Orthorhombic Ba4MnCuSi6 from first principles

Ba4MnCuSi6 was derived from Ba2CuSi3 (Fmmm) by replacing 50% of the Cu by Mn in an ordered pattern.

r2SCAN: meta-GGA DFT (our DFT code), gave the structure
HSE06: hybrid DFT (our DFT code), relaxed for itself
PBEsol: plane-wave DFT (our DFT code), relaxed for itself

Computing times, on virtual CPUs of a shared AMD EPYC server
Method | k-points | One run
r2SCAN (our DFT code) | 6×6×6 | 2 min on 4 CPUs
r2SCAN (GPAW) | 6×6×6 | not given
PBEsol (our DFT code) | 6×6×6 | 4.9 min on 1 CPU
MS1 (VASP) | 6×6×6 | not given
r2SCAN+rVV10 (our DFT code) | 6×6×6 | 1.8 min on 2 CPUs
HSE06 (our DFT code) | 6×6×6 | 3 min on 16 CPUs
PBEsol+DMFT (w2dynamics) | 6×6×6 | not given
One run is the wall time to compute the 12-atom cell from scratch, at fixed geometry with those k-points, plus any analysis of its bands, orbitals and charges, which differs between methods. DMFT's k-points and times are for primitive cells, which can have fewer atoms, and one run covers its bands and all the iterations of its loop.

r2SCAN tends to overstate a metal's moments. The formation energy's elemental references include antiferromagnetic fcc Mn. HSE06 tends to make a metal's bands too wide and its moments too large, so a GGA is often nearer to measurement. The density of states is a broadened average over interpolated bands, and can be 20% or more from the value at the Fermi level itself. Bulk Ba4MnCuSi6 was computed with parallel spins. At its relaxed geometry under PBEsol, the lower of two antiparallel starts ends about 40 meV per magnetic atom lower, so the moment, gap and stability given are not the ground state's.

Method | Formation energy (eV/atom) | Spin moment per atom (μB) | Volume per atom (Å³) | Density of states within 0.4 eV of E_F (states/eV per atom)
r2SCAN | −0.449 | 0.35 | 25.97 | 0.42
HSE06 | −0.408 | 0.36 | 26.12 | 0.32
PBEsol | −0.372 | 0.31 | 24.69 | 0.56

It has no band gap in r2SCAN. It has none in HSE06 either. Dynamical mean-field theory (PBEsol+DMFT in w2dynamics; U = 6 eV and J = 0.76 eV on Mn d) describes the paramagnet at 600 K. Such results depend on U and J. The paramagnet is a metal whose carriers scatter strongly off the large moments of Mn, so no mass enhancement is given. It has unscreened d moments of up to 3.6 μB.

At 0 K, the machine-learned potential SevenNet-0 finds no imaginary vibration in a supercell of 24 atoms. Its r2SCAN energy of mixing from Ba2CuSi3 and Ba2MnSi3 in the Fmmm structure is +7 meV/atom.

data_Ba4MnCuSi6
_symmetry_space_group_name_H-M 'Fmm2'
_symmetry_Int_Tables_number 42
_cell_length_a 8.422
_cell_length_b 10.132
_cell_length_c 14.606
_cell_angle_alpha 90
_cell_angle_beta 90
_cell_angle_gamma 90
loop_
_atom_site_label
_atom_site_fract_x
_atom_site_fract_y
_atom_site_fract_z
Si1 0 0 0.8383
Si2 0 0 0.1676
Si3 0.2446 0 0.0813
Si4 0.2465 0 0.4161
Mn1 0 0 0.6667
Cu1 0 0 0.3333
Ba1 0.25 0.25 0.2515
Ba2 0 0.2561 0.4982